Relaxed structures: Al6P3AsSb2

One point defect at a time was put into Al6P3AsSb2: P vacancy (site 1 of 3); Sb vacancy (site 2 of 2); O interstitial. The perfect cell has 24 atoms. Its lattice was held, and the atoms relaxed.

Al6P3AsSb2 (Pm), relaxed in r2SCAN (VASP):
{"group": "Pm", "cell": {"a": 5.731, "b": 4.053, "c": 12.176, "beta": 90.01}, "sites": [["Al", "1a", 0.0204, 0, 0.9869], ["Al", "1a", 0.0211, 0, 0.3417], ["Al", "1a", 0.9652, 0, 0.6724], ["Al", "1b", 0.4643, 0.5, 0.1652], ["Al", "1b", 0.5056, 0.5, 0.486], ["Al", "1b", 0.5202, 0.5, 0.8478], ["As", "1a", 0.7494, 0, 0.4974], ["P", "1a", 0.7494, 0, 0.8391], ["P", "1b", 0.2485, 0.5, 0.3329], ["P", "1b", 0.2502, 0.5, 0.9967], ["Sb", "1a", 0.7528, 0, 0.1646], ["Sb", "1b", 0.253, 0.5, 0.6692]]}

Al6P3AsSb2 (Pm), relaxed in PBEsol (VASP):
{"group": "Pm", "cell": {"a": 5.722, "b": 4.05, "c": 12.166, "beta": 90.0}, "sites": [["Al", "1a", 0.021, 0, 0.9867], ["Al", "1a", 0.0214, 0, 0.3416], ["Al", "1a", 0.9651, 0, 0.6728], ["Al", "1b", 0.4642, 0.5, 0.165], ["Al", "1b", 0.505, 0.5, 0.4857], ["Al", "1b", 0.5207, 0.5, 0.8481], ["As", "1a", 0.7493, 0, 0.4975], ["P", "1a", 0.7488, 0, 0.8394], ["P", "1b", 0.248, 0.5, 0.3326], ["P", "1b", 0.2498, 0.5, 0.9967], ["Sb", "1a", 0.7532, 0, 0.1645], ["Sb", "1b", 0.2536, 0.5, 0.6694]]}

A neutral P vacancy (site 1 of 3) in Al6P3AsSb2 (Pm), 24-atom cell, relaxed in r2SCAN (VASP):
23
Lattice="-5.731 4.053 0.0003 5.731 4.053 -0.0003 0.0005 -4.053 -12.1765" pbc="T T T"
P -1.528 -2.016 -12.021
Al -0.177 0 -11.994
P -1.528 2.016 -12.021
Al 5.546 0 -11.836
P 1.356 0 -10.181
Al -3.139 2.017 -10.187
Al 2.592 2.036 -10.187
Al 0.656 4.053 -8.776
Sb 4.372 1.89 -8.204
Sb -1.359 2.163 -8.204
Al 0.127 0 -8.144
As 1.495 4.053 -6.28
As 1.43 0 -6.01
Al -2.85 2.047 -5.962
Al 2.881 2.007 -5.962
Al -0.073 4.053 -4.287
Al -0.119 0 -4.089
P -1.419 2.041 -4.041
P 4.312 2.013 -4.042
Al -2.663 2.015 -1.974
Al 3.068 2.039 -1.974
Sb 1.382 4.053 -2.037
Sb -4.33 4.053 -1.837

A neutral P vacancy (site 1 of 3) in Al6P3AsSb2 (Pm), 24-atom cell, relaxed in PBEsol (VASP):
23
Lattice="-5.7219 4.0505 0.0002 5.7219 4.0505 -0.0002 0.0004 -4.0505 -12.1662" pbc="T T T"
P -1.534 -2.016 -11.996
Al -0.186 0 -11.98
P -1.534 2.016 -11.996
Al 5.537 0 -11.773
P 1.357 0 -10.173
Al -3.162 1.986 -10.177
Al 2.56 2.064 -10.177
Al 0.714 4.05 -8.822
Sb 4.373 1.862 -8.213
Sb -1.349 2.189 -8.213
Al 0.119 0 -8.139
As 1.493 4.05 -6.308
As 1.426 0 -6.001
Al -2.838 2.046 -5.964
Al 2.884 2.004 -5.964
Al -0.07 4.05 -4.302
Al -0.117 0 -4.069
P -1.415 2.041 -4.035
P 4.307 2.009 -4.036
Al -2.657 2.013 -1.965
Al 3.065 2.037 -1.965
Sb 1.373 4.05 -2.042
Sb -4.331 4.05 -1.803

A neutral Sb vacancy (site 2 of 2) in Al6P3AsSb2 (Pm), 24-atom cell, spin-polarized, relaxed in r2SCAN (VASP):
23
Lattice="-5.731 4.053 0.0003 5.731 4.053 -0.0003 0.0005 -4.053 -12.1765" pbc="T T T"
Al -0.048 4.053 -12.028
P 1.401 0 -10.43
Al -2.966 2.036 -10.358
Al 2.765 2.017 -10.358
P -4.274 0 -10.16
Al 0.206 0 -8.305
Sb -1.448 2.032 -8.151
Sb 4.283 2.022 -8.151
Al 0.222 4.053 -8.077
As 1.454 0 -6.12
Al -2.876 2.021 -5.887
Al 2.855 2.032 -5.887
As 1.41 4.053 -5.836
Al -0.052 0 -4.151
P -1.422 1.978 -3.991
P 4.309 2.075 -3.991
Al -0.194 4.053 -3.869
Al -2.746 1.569 -2.018
Al 2.985 2.484 -2.018
Sb -4.182 4.053 -2.006
Al -0.213 4.053 -0.094
P -1.439 1.972 -0.026
P -1.439 6.134 -0.026

A neutral Sb vacancy (site 2 of 2) in Al6P3AsSb2 (Pm), 24-atom cell, spin-polarized, relaxed in PBEsol (VASP):
23
Lattice="-5.7219 4.0505 0.0002 5.7219 4.0505 -0.0002 0.0004 -4.0505 -12.1662" pbc="T T T"
Al -0.072 4.05 -11.997
P 1.381 0 -10.534
Al -2.973 2.038 -10.365
Al 2.749 2.012 -10.365
P -4.284 0 -10.123
Al 0.209 0 -8.379
Sb -1.457 2.026 -8.147
Sb 4.265 2.025 -8.147
Al 0.222 4.05 -8.002
As 1.438 0 -6.152
Al -2.877 2.015 -5.867
Al 2.845 2.035 -5.867
As 1.382 4.05 -5.715
Al -0.072 0 -4.169
P -1.405 1.995 -3.97
P 4.317 2.055 -3.97
Al -0.115 4.05 -3.562
Al -2.741 1.679 -2.018
Al 2.981 2.371 -2.018
Sb -4.205 4.05 -2.004
Al -0.136 4.05 -0.373
P -1.43 1.985 -0.043
P -1.43 6.116 -0.043

A neutral O interstitial in Al6P3AsSb2 (Pm), 24-atom cell, relaxed in r2SCAN (VASP):
25
Lattice="-5.731 4.053 0.0003 5.731 4.053 -0.0003 0.0005 -4.053 -12.1765" pbc="T T T"
P -1.429 -2.063 -12.081
P -1.415 2.032 -12.119
Al -0.152 -0.02 -11.98
Al -0.079 4.043 -12.026
Al -2.979 2.013 -10.32
Al 2.75 2 -10.288
P -4.278 -0.019 -10.223
P 1.435 -0.019 -10.206
Al 0.23 0.002 -8.164
Sb -1.444 2.007 -8.159
Al 0.169 4.039 -8.229
Sb 4.302 2.038 -8.135
As 1.509 0 -6.055
As 1.409 3.99 -6.136
Al -2.968 1.916 -6
Al 2.892 2.036 -5.9
Al -0.024 0.114 -4.157
O -1.271 3.327 -4.242
Al 0.02 4.449 -4.191
P -1.689 1.797 -4.019
P 4.334 2.273 -4.032
Al 3.122 2.036 -2
Sb -4.233 4.04 -2
Sb 1.347 3.966 -1.96
Al -2.735 1.898 -1.883

A neutral O interstitial in Al6P3AsSb2 (Pm), 24-atom cell, relaxed in PBEsol (VASP):
25
Lattice="-5.7219 4.0505 0.0002 5.7219 4.0505 -0.0002 0.0004 -4.0505 -12.1662" pbc="T T T"
P -1.423 -2.068 -12.067
P -1.407 2.032 -12.108
Al -0.16 -0.022 -11.966
Al -0.074 4.039 -12.02
Al -2.978 2.006 -10.319
Al 2.744 1.991 -10.28
P -4.266 -0.025 -10.219
P 1.436 -0.025 -10.203
Al 0.237 0.005 -8.161
Sb -1.447 2 -8.16
Al 0.164 4.035 -8.232
Sb 4.296 2.042 -8.129
As 1.525 -0.007 -6.058
As 1.393 3.962 -6.131
Al -2.965 1.894 -5.998
Al 2.904 2.029 -5.886
Al 0.002 0.153 -4.158
O -1.334 3.376 -4.218
Al 0.01 4.464 -4.185
P -1.688 1.812 -4.01
P 4.339 2.312 -4.022
Al 3.129 2.027 -1.999
Sb 1.331 3.935 -1.96
Sb -4.213 4.026 -1.997
Al -2.735 1.869 -1.873
